Orthorhombic NiSbTe from first principles

The starting structure is a calculated one from the Alexandria database (agm005617193).

Method
The DFT code relaxed the cell in r2SCAN, with the DFT code's soft PAW datasets, plane waves to 500 eV, Gaussian smearing of 0.1 eV. A copy was also relaxed with the hybrid HSE06.

Computing times, on virtual CPUs of a shared AMD EPYC server
Method | k-points | One run
r2SCAN | 9×7×6 | 81 s on 1 CPU
r2SCAN+SOC | 9×7×6 | 1.9 min on 2 CPUs
HSEsol | 7×6×5 | 1.7 min on 4 CPUs
HSE06 | 7×6×5 | 79 s on 4 CPUs
One run is the wall time to compute the 6-atom cell from scratch, at fixed geometry with those k-points, plus any analysis of its bands, orbitals and charges, which differs between methods.

The properties listed below are for a state with no moment on Ni. The plasma energy is the unscreened one, from the bands' slopes on the Fermi surface, which was sampled on a fine grid of its own, and not on the k-mesh. It is not the plasmon's energy, which is shifted by transitions between bands. Among metals that have been measured, Drude fits to optical data mostly come within 10% of such values for simple and noble metals. They are up to about 40% lower for transition metals and their compounds, and lower still for strongly correlated ones. The mean over directions is a root mean square. The resistivity is only the part that phonons cause in a perfect, ordered crystal, by the Boltzmann equation with harmonic phonons and no thermal expansion. In tests, half of 74 compounds measured 1.1 to 2 times r2SCAN's value, or 1.2 to 2.1 times PBEsol's, in part from their defects. A quarter measured more, carbides often several times as much, and a few about a third less than was computed. The mean over directions is the inverse of the mean conductivity, and is near a polycrystal's value. HSE06 tends to make a metal's bands too wide and its moments too large, so a GGA is often nearer to measurement.

Properties
Method | Formation energy (eV/atom) | Volume per atom (Å³) | Resistivity from phonons at 300 K (mean over directions), in μΩ cm | Drude plasma energy (mean over directions), in eV
r2SCAN | −0.210 | 22.03 | 19.2 | 4.39
HSE06 | −0.267 | 21.64 | n/a | n/a

It has no band gap in r2SCAN. It has none in HSEsol or HSE06 either.

Stability
At 0 K, r2SCAN finds no imaginary vibration in a supercell of 72 atoms.

Structure
Orthorhombic, Pmn21 (No. 31), with a = 3.939 Å, b = 5.306 Å, c = 6.323 Å
Ni 2a (0, 0.248, 0.000)
Sb 2a (0, 0.024, 0.361)
Te 2a (0, 0.468, 0.635)